Computed properties of Mg5CdS2Se4 (P1)

Mg5CdS2Se4 was modelled from Cd3SSe2 (Cc) by replacing 83.3% of the Cd by Hg in an ordered pattern, then replacing Hg by Mg.

r2SCAN: meta-GGA DFT (VASP), gave the structure
HSE06: hybrid DFT (VASP), at the r2SCAN geometry
PBEsol: plane-wave DFT (VASP), relaxed for itself

Computing times, on virtual CPUs of a shared Intel Xeon server
Method | k-points | One run
r2SCAN (VASP) | 4×4×4 | not given
r2SCAN (GPAW) | 4×4×4 | 15 min on 8 CPUs
PBEsol (VASP) | 4×4×4 | not given
MGGAC (VASP) | 4×4×4 | not given
mBJ (VASP) | 4×4×4 | not given
revM11 (VASP) | 2×2×2 | not given
HSE06 (VASP) | 2×2×2 | not given
One run is the wall time to compute the 12-atom cell from scratch, at fixed geometry with those k-points, plus any analysis of its bands, orbitals and charges, which differs between methods.

The formation energy's elemental references include the S8 molecule.

Property | Method and value
Band gap (eV) | r2SCAN gives 3.02, HSE06 gives 3.43, PBEsol gives 2.30
Formation energy (eV/atom) | r2SCAN gives −1.397, PBEsol gives −1.157
Volume per atom (Å³) | r2SCAN gives 25.36, PBEsol gives 25.22
Harmonic-mean electron mass (m_e) | r2SCAN gives 0.227, PBEsol gives 0.193

In r2SCAN the gap is direct; the valence edge is mainly Se p and S p; the conduction edge is mainly Se s, Cd s and Mg s. revM11 typically makes a semiconductor's gap 4.3 eV too wide. The hybrid revM11 in the program VASP disagrees on the band gap, giving 8.10 eV.

At 0 K, the machine-learned potential PET-MAD-S 1.6 finds no imaginary vibration at the zone centre.

The crystal is triclinic (P1). Its primitive cell in POSCAR format:
Mg5CdS2Se4
1.0
3.5995 -6.2354 -0.0039
3.5929 6.2316 0.0025
-2.3929 0.0047 6.7887
S Se Mg Cd
2 4 5 1
Direct
0.9594 0.7966 0.1218
0.7911 0.9644 0.6367
0.2964 0.4634 0.1331
0.4752 0.3072 0.6362
0.1314 0.6254 0.6358
0.6327 0.1293 0.1331
0.9201 0.0784 0.9997
0.7579 0.2454 0.5104
0.2474 0.758 0.0128
0.5998 0.4328 0.0137
0.4333 0.6005 0.5108
0.0789 0.9223 0.5001